Relaxed structures: PtAl

In PtAl, a fraction x of the Al atoms was replaced by Ga. Every composition used one cell of 8 atoms with 4 of these sites, and the atoms and the lattice relaxed.

PtAl (Pm-3m), relaxed in vdW-DF3-opt2 (Quantum ESPRESSO):
{"group": "Pm-3m", "cell": {"a": 3.075}, "sites": [["Al", "1b", 0.5, 0.5, 0.5], ["Pt", "1a", 0, 0, 0]]}

Pt4Al3Ga (Im-3m), unstable to distortion according to a learned potential, relaxed in PBEsol (our DFT code):
{"group": "Im-3m", "cell": {"a": 6.131}, "sites": [["Al", "6b", 0, 0, 0.5], ["Ga", "2a", 0, 0, 0], ["Pt", "8c", 0.25, 0.25, 0.25]]}

Pt4Al3Ga (Im-3m), unstable to distortion according to a learned potential, relaxed in vdW-DF3-opt2 (Quantum ESPRESSO):
{"group": "Im-3m", "cell": {"a": 6.163}, "sites": [["Al", "6b", 0, 0, 0.5], ["Ga", "2a", 0, 0, 0], ["Pt", "8c", 0.25, 0.25, 0.25]]}

Pt4Al3Ga (Im-3m), unstable to distortion according to a learned potential, relaxed in HSE06 (our DFT code):
{"group": "Im-3m", "cell": {"a": 6.145}, "sites": [["Al", "6b", 0, 0, 0.5], ["Ga", "2a", 0, 0, 0], ["Pt", "8c", 0.25, 0.25, 0.25]]}

Pt2AlGa (P4/mmm), relaxed in r2SCAN (our DFT code):
{"group": "P4/mmm", "cell": {"a": 4.258, "c": 3.219}, "sites": [["Al", "1d", 0.5, 0.5, 0.5], ["Ga", "1b", 0, 0, 0.5], ["Pt", "2f", 0, 0.5, 0]]}

Pt2AlGa (P4/mmm), relaxed in PBEsol (our DFT code):
{"group": "P4/mmm", "cell": {"a": 4.249, "c": 3.21}, "sites": [["Al", "1d", 0.5, 0.5, 0.5], ["Ga", "1b", 0, 0, 0.5], ["Pt", "2f", 0, 0.5, 0]]}

Pt2AlGa (P4/mmm), relaxed in vdW-DF3-opt2 (Quantum ESPRESSO):
{"group": "P4/mmm", "cell": {"a": 4.283, "c": 3.216}, "sites": [["Al", "1d", 0.5, 0.5, 0.5], ["Ga", "1b", 0, 0, 0.5], ["Pt", "2f", 0, 0.5, 0]]}

Pt2AlGa (P4/mmm), relaxed in HSE06 (our DFT code):
{"group": "P4/mmm", "cell": {"a": 4.292, "c": 3.172}, "sites": [["Al", "1d", 0.5, 0.5, 0.5], ["Ga", "1b", 0, 0, 0.5], ["Pt", "2f", 0, 0.5, 0]]}

Pt4AlGa3 (Im-3m), unstable to distortion according to a learned potential, relaxed in PBEsol (our DFT code):
{"group": "Im-3m", "cell": {"a": 6.159}, "sites": [["Al", "2a", 0, 0, 0], ["Ga", "6b", 0, 0, 0.5], ["Pt", "8c", 0.25, 0.25, 0.25]]}

Pt4AlGa3 (Im-3m), unstable to distortion according to a learned potential, relaxed in vdW-DF3-opt2 (Quantum ESPRESSO):
{"group": "Im-3m", "cell": {"a": 6.199}, "sites": [["Al", "2a", 0, 0, 0], ["Ga", "6b", 0, 0, 0.5], ["Pt", "8c", 0.25, 0.25, 0.25]]}

Pt4AlGa3 (Im-3m), unstable to distortion according to a learned potential, relaxed in HSE06 (our DFT code):
{"group": "Im-3m", "cell": {"a": 6.175}, "sites": [["Al", "2a", 0, 0, 0], ["Ga", "6b", 0, 0, 0.5], ["Pt", "8c", 0.25, 0.25, 0.25]]}

PtGa (Pm-3m), relaxed in vdW-DF3-opt2 (Quantum ESPRESSO):
{"group": "Pm-3m", "cell": {"a": 3.107}, "sites": [["Ga", "1b", 0.5, 0.5, 0.5], ["Pt", "1a", 0, 0, 0]]}

PtGa (Pm-3m), relaxed in HSE06 (our DFT code):
{"group": "Pm-3m", "cell": {"a": 3.097}, "sites": [["Ga", "1b", 0.5, 0.5, 0.5], ["Pt", "1a", 0, 0, 0]]}
